Relaxed structures: Al5PAs3Sb

Films of Al5PAs3Sb with (010) faces were cut to different thicknesses. Each has the bulk's composition, and bare surfaces. Indices refer to the conventional cell of the ordered crystal (Cm). The in-plane lattice was held at the bulk's, and all atoms relaxed.

The (010) surface of Al5PAs3Sb (Cm), 4.1 Å film, relaxed in r2SCAN (VASP):
20
Lattice="20.2696 -0.0006 0 -0.0017 5.7323 0 0 0 15.0281" pbc="T T F"
Sb 16.199 1.673 5.818
As 0.102 1.666 6.234
As 12.032 1.665 6.296
As 4.113 1.66 6.461
P 8.091 1.664 6.663
Al 18.327 2.685 7.027
Al 14.092 2.665 7.086
Al 2.055 2.639 7.291
Al 10.083 2.628 7.369
Al 6.114 2.55 7.523
Al 16.248 5.415 7.505
Al 12.189 5.504 7.737
Al 20.217 5.494 7.659
Al 3.956 5.532 7.942
Al 8.191 5.551 8.001
P 18.224 4.53 8.365
As 14.247 4.525 8.567
As 1.897 4.531 8.732
As 10.236 4.532 8.794
Sb 6.063 4.54 9.21

The (010) surface of Al5PAs3Sb (Cm), 4.1 Å film, relaxed in PBEsol (VASP):
20
Lattice="20.276 -0.001 0 -0.0018 5.7271 0 0 0 15.0281" pbc="T T F"
Sb 16.204 1.687 5.835
As 0.101 1.673 6.212
As 12.038 1.672 6.27
As 4.113 1.67 6.42
P 8.095 1.67 6.618
Al 14.094 2.652 7.13
Al 18.333 2.674 7.07
Al 2.056 2.628 7.312
Al 10.085 2.618 7.383
Al 6.117 2.529 7.531
Al 16.254 5.392 7.497
Al 20.222 5.481 7.645
Al 12.193 5.491 7.716
Al 3.955 5.516 7.897
Al 8.195 5.538 7.957
P 18.232 4.533 8.41
As 14.25 4.533 8.608
As 1.899 4.536 8.758
As 10.238 4.536 8.816
Sb 6.065 4.551 9.193

The (010) surface of Al5PAs3Sb (Cm), 6.1 Å film, relaxed in r2SCAN (VASP):
30
Lattice="20.2696 -0.0006 0 -0.0017 5.7323 0 0 0 17.0548" pbc="T T F"
Sb 16.238 1.397 6.107
As 0.047 1.447 6.344
As 4.034 1.4 6.274
As 12.064 1.434 6.322
P 8.153 1.446 6.401
Al 6.126 2.495 6.835
Al 2.065 2.656 6.909
Al 10.063 2.656 6.914
Al 14.062 2.672 6.892
Al 18.358 2.737 6.928
Al 16.282 0.118 8.527
Al 20.226 0.23 8.528
Al 3.926 0.314 8.528
Al 12.147 0.256 8.527
Al 8.225 0.353 8.527
As 1.98 4.504 8.528
Sb 6.086 4.514 8.527
As 10.145 4.51 8.527
As 14.165 4.503 8.527
P 18.288 4.494 8.527
Al 2.065 2.657 10.146
Al 10.063 2.657 10.14
Al 18.357 2.738 10.127
Al 6.126 2.495 10.219
Al 14.062 2.672 10.162
As 0.047 1.448 10.711
P 8.153 1.446 10.653
As 12.064 1.435 10.732
As 4.034 1.4 10.781
Sb 16.238 1.396 10.947

The (010) surface of Al5PAs3Sb (Cm), 6.1 Å film, relaxed in PBEsol (VASP):
30
Lattice="20.276 -0.001 0 -0.0018 5.7271 0 0 0 17.0548" pbc="T T F"
Sb 16.244 1.38 6.102
As 0.045 1.427 6.325
As 4.036 1.389 6.255
As 12.067 1.42 6.302
P 8.156 1.436 6.381
Al 6.128 2.487 6.865
Al 2.065 2.642 6.933
Al 10.066 2.649 6.935
Al 14.069 2.655 6.916
Al 18.361 2.719 6.951
Al 16.296 0.138 8.527
Al 3.917 0.348 8.528
Al 12.155 0.285 8.527
Al 20.223 0.251 8.528
Al 8.234 0.387 8.527
As 1.973 4.517 8.528
Sb 6.086 4.539 8.527
As 10.151 4.526 8.527
As 14.175 4.516 8.527
P 18.294 4.499 8.528
Al 2.065 2.642 10.123
Al 10.066 2.649 10.119
Al 14.069 2.655 10.138
Al 18.361 2.719 10.105
Al 6.129 2.487 10.189
As 0.045 1.428 10.731
P 8.156 1.436 10.673
As 4.037 1.389 10.8
As 12.067 1.42 10.752
Sb 16.244 1.38 10.953

The (010) surface of Al5PAs3Sb (Cm), 8.1 Å film, relaxed in r2SCAN (VASP):
40
Lattice="20.2696 -0.0006 0 -0.0017 5.7323 0 0 0 19.0814" pbc="T T F"
Sb 16.239 1.427 5.976
As 0.07 1.445 6.314
As 4.043 1.384 6.318
As 12.033 1.432 6.297
P 8.149 1.421 6.478
Al 14.056 2.586 6.944
Al 6.125 2.437 6.987
Al 2.075 2.599 7.033
Al 10.054 2.61 7.048
Al 18.36 2.655 6.99
Al 16.275 5.728 8.251
Al 20.231 0.14 8.391
Al 12.147 0.163 8.396
Al 3.934 0.212 8.478
Al 8.222 0.267 8.524
As 14.157 4.444 8.501
P 18.295 4.444 8.51
As 1.974 4.443 8.604
Sb 6.093 4.434 8.648
As 10.148 4.449 8.622
Sb 16.229 1.567 10.433
As 0.014 1.583 10.459
As 12.11 1.576 10.477
As 4.023 1.578 10.58
P 8.161 1.578 10.571
Al 14.068 3.078 10.603
Al 18.356 3.133 10.558
Al 2.011 3.03 10.685
Al 10.095 3.007 10.69
Al 6.141 2.862 10.83
Al 12.209 5.465 12.049
Al 20.188 5.476 12.033
Al 16.259 5.303 12.094
Al 3.92 5.453 12.138
Al 8.225 5.522 12.091
P 18.283 4.287 12.604
As 14.177 4.25 12.763
As 1.897 4.298 12.784
As 10.204 4.311 12.767
Sb 6.104 4.294 13.105

The (010) surface of Al5PAs3Sb (Cm), 8.1 Å film, relaxed in PBEsol (VASP):
40
Lattice="20.276 -0.001 0 -0.0018 5.7271 0 0 0 19.0814" pbc="T T F"
Sb 16.246 1.426 5.971
As 0.068 1.437 6.29
As 4.045 1.374 6.296
As 12.035 1.423 6.271
P 8.153 1.409 6.453
Al 6.128 2.418 7.027
Al 14.063 2.557 6.99
Al 18.363 2.629 7.038
Al 2.075 2.577 7.07
Al 10.057 2.593 7.081
Al 16.286 0.005 8.243
Al 12.151 0.177 8.386
Al 20.234 0.152 8.382
Al 3.934 0.227 8.471
Al 8.226 0.283 8.518
As 14.165 4.454 8.513
P 18.3 4.453 8.524
As 1.971 4.451 8.618
As 10.153 4.456 8.638
Sb 6.095 4.444 8.664
As 0.015 1.593 10.444
Sb 16.234 1.579 10.418
As 12.11 1.587 10.463
As 4.028 1.591 10.568
P 8.163 1.59 10.557
Al 14.071 3.09 10.61
Al 18.363 3.146 10.563
Al 2.012 3.041 10.695
Al 10.095 3.016 10.699
Al 6.147 2.869 10.838
Al 12.212 5.44 12.011
Al 8.224 5.493 12.043
Al 20.194 5.456 12.001
Al 16.265 5.281 12.055
Al 3.924 5.421 12.091
P 18.29 4.272 12.628
As 14.182 4.237 12.786
As 1.895 4.287 12.81
As 10.205 4.3 12.792
Sb 6.107 4.29 13.11
